Relaxed structures: TaSiGe

A uniaxial stress strained TaSiGe along [0001]. Positive strain is tensile. The atoms and the rest of the lattice relaxed, so that the only stress is the imposed one.

TaSiGe (P3112), relaxed in r2SCAN+SOC:
{"group": "P3_112", "cell": {"a": 4.873, "c": 6.649}, "sites": [["Ge", "3a", 0.1615, 0.3229, "2/3"], ["Si", "3a", 0.3208, 0.1604, 0], ["Ta", "3a", 0.5024, 0.0048, "2/3"]]}

TaSiGe (P3112), relaxed in HSE03:
{"group": "P3_112", "cell": {"a": 4.875, "c": 6.646}, "sites": [["Ge", "3a", 0.162, 0.324, "2/3"], ["Si", "3a", 0.3205, 0.1603, 0], ["Ta", "3a", 0.5028, 0.0057, "2/3"]]}

TaSiGe (P3112), -0.8% uniaxial strain along [0001], relaxed in r2SCAN:
{"group": "P3_112", "cell": {"a": 4.882, "c": 6.596}, "sites": [["Ge", "3a", 0.0101, 0.5051, 0], ["Si", "3a", 0.1733, 0.3466, "2/3"], ["Ta", "3a", 0.3278, 0.1639, 0]]}

TaSiGe (P3112), -0.8% uniaxial strain along [0001], relaxed in PBEsol:
{"group": "P3_112", "cell": {"a": 4.859, "c": 6.589}, "sites": [["Ge", "3a", 0.1623, 0.3246, "2/3"], ["Si", "3a", 0.3215, 0.1607, 0], ["Ta", "3a", 0.5026, 0.0053, "2/3"]]}

TaSiGe (P3112), -0.8% uniaxial strain along [0001], relaxed in r2SCAN+SOC:
{"group": "P3_112", "cell": {"a": 4.881, "c": 6.595}, "sites": [["Ge", "3a", 0.0107, 0.5053, 0], ["Si", "3a", 0.1731, 0.3463, "2/3"], ["Ta", "3a", 0.3284, 0.1642, 0]]}

TaSiGe (P3112), -0.8% uniaxial strain along [0001], relaxed in HSE03:
{"group": "P3_112", "cell": {"a": 4.882, "c": 6.593}, "sites": [["Ge", "3a", 0.1619, 0.3238, "2/3"], ["Si", "3a", 0.3202, 0.1601, 0], ["Ta", "3a", 0.503, 0.0059, "2/3"]]}

TaSiGe (P3112), -0.8% uniaxial strain along [0001], relaxed in HSE06:
{"group": "P3_112", "cell": {"a": 4.878, "c": 6.586}, "sites": [["Ge", "3a", 0.1618, 0.3236, "2/3"], ["Si", "3a", 0.3197, 0.1599, 0], ["Ta", "3a", 0.503, 0.006, "2/3"]]}

TaSiGe (P3112), -1.6% uniaxial strain along [0001], relaxed in r2SCAN:
{"group": "P3_112", "cell": {"a": 4.89, "c": 6.543}, "sites": [["Ge", "3a", 0.1615, 0.323, "2/3"], ["Si", "3a", 0.3196, 0.1598, 0], ["Ta", "3a", 0.5029, 0.0058, "2/3"]]}

TaSiGe (P3112), -1.6% uniaxial strain along [0001], relaxed in PBEsol:
{"group": "P3_112", "cell": {"a": 4.866, "c": 6.536}, "sites": [["Ge", "3a", 0.1622, 0.3244, "2/3"], ["Si", "3a", 0.3211, 0.1605, 0], ["Ta", "3a", 0.5028, 0.0056, "2/3"]]}

TaSiGe (P3112), -1.6% uniaxial strain along [0001], relaxed in r2SCAN+SOC:
{"group": "P3_112", "cell": {"a": 4.888, "c": 6.542}, "sites": [["Ge", "3a", 0.1612, 0.3224, "2/3"], ["Si", "3a", 0.32, 0.16, 0], ["Ta", "3a", 0.5026, 0.0051, "2/3"]]}

TaSiGe (P3112), -1.6% uniaxial strain along [0001], relaxed in HSE03:
{"group": "P3_112", "cell": {"a": 4.89, "c": 6.54}, "sites": [["Ge", "3a", 0.0097, 0.5049, 0], ["Si", "3a", 0.1734, 0.3469, "2/3"], ["Ta", "3a", 0.3272, 0.1636, 0]]}

TaSiGe (P3112), -1.6% uniaxial strain along [0001], relaxed in HSE06:
{"group": "P3_112", "cell": {"a": 4.885, "c": 6.532}, "sites": [["Ge", "3a", 0.0099, 0.5049, 0], ["Si", "3a", 0.1737, 0.3473, "2/3"], ["Ta", "3a", 0.3271, 0.1636, 0]]}

TaSiGe (P3112), -2.4% uniaxial strain along [0001], relaxed in r2SCAN:
{"group": "P3_112", "cell": {"a": 4.898, "c": 6.489}, "sites": [["Ge", "3a", 0.0106, 0.5053, 0], ["Si", "3a", 0.1738, 0.3475, "2/3"], ["Ta", "3a", 0.3273, 0.1637, 0]]}

TaSiGe (P3112), -2.4% uniaxial strain along [0001], relaxed in PBEsol:
{"group": "P3_112", "cell": {"a": 4.874, "c": 6.482}, "sites": [["Ge", "3a", 0.1621, 0.3242, "2/3"], ["Si", "3a", 0.3206, 0.1603, 0], ["Ta", "3a", 0.5029, 0.0058, "2/3"]]}

TaSiGe (P3112), -2.4% uniaxial strain along [0001], relaxed in r2SCAN+SOC:
{"group": "P3_112", "cell": {"a": 4.896, "c": 6.489}, "sites": [["Ge", "3a", 0.0112, 0.5056, 0], ["Si", "3a", 0.1736, 0.3471, "2/3"], ["Ta", "3a", 0.328, 0.164, 0]]}

TaSiGe (P3112), -2.4% uniaxial strain along [0001], relaxed in HSE03:
{"group": "P3_112", "cell": {"a": 4.897, "c": 6.486}, "sites": [["Ge", "3a", 0.1617, 0.3234, "2/3"], ["Si", "3a", 0.3194, 0.1597, 0], ["Ta", "3a", 0.5032, 0.0064, "2/3"]]}

TaSiGe (P3112), -2.4% uniaxial strain along [0001], relaxed in HSE06:
{"group": "P3_112", "cell": {"a": 4.893, "c": 6.479}, "sites": [["Ge", "3a", 0.1616, 0.3232, "2/3"], ["Si", "3a", 0.3189, 0.1595, 0], ["Ta", "3a", 0.5032, 0.0065, "2/3"]]}

TaSiGe (P3112), -2.4% uniaxial strain along [0001], other dimensions held, relaxed in r2SCAN:
{"group": "P3_112", "cell": {"a": 4.875, "c": 6.489}, "sites": [["Ge", "3a", 0.1614, 0.3229, "2/3"], ["Si", "3a", 0.3191, 0.1595, 0], ["Ta", "3a", 0.503, 0.0059, "2/3"]]}

TaSiGe (P3112), -2.4% uniaxial strain along [0001], other dimensions held, relaxed in PBEsol:
{"group": "P3_112", "cell": {"a": 4.851, "c": 6.482}, "sites": [["Ge", "3a", 0.1621, 0.3243, "2/3"], ["Si", "3a", 0.3205, 0.1603, 0], ["Ta", "3a", 0.5028, 0.0057, "2/3"]]}

TaSiGe (P3112), -2.4% uniaxial strain along [0001], other dimensions held, relaxed in r2SCAN+SOC:
{"group": "P3_112", "cell": {"a": 4.873, "c": 6.489}, "sites": [["Ge", "3a", 0.1611, 0.3222, "2/3"], ["Si", "3a", 0.3195, 0.1598, 0], ["Ta", "3a", 0.5026, 0.0052, "2/3"]]}

TaSiGe (P3112), -2.4% uniaxial strain along [0001], other dimensions held, relaxed in HSE03:
{"group": "P3_112", "cell": {"a": 4.875, "c": 6.486}, "sites": [["Ge", "3a", 0.1617, 0.3234, "2/3"], ["Si", "3a", 0.3193, 0.1597, 0], ["Ta", "3a", 0.5031, 0.0062, "2/3"]]}

TaSiGe (P3112), -2.4% uniaxial strain along [0001], other dimensions held, relaxed in HSE06:
{"group": "P3_112", "cell": {"a": 4.871, "c": 6.479}, "sites": [["Ge", "3a", 0.01, 0.505, 0], ["Si", "3a", 0.1739, 0.3478, "2/3"], ["Ta", "3a", 0.327, 0.1635, 0]]}
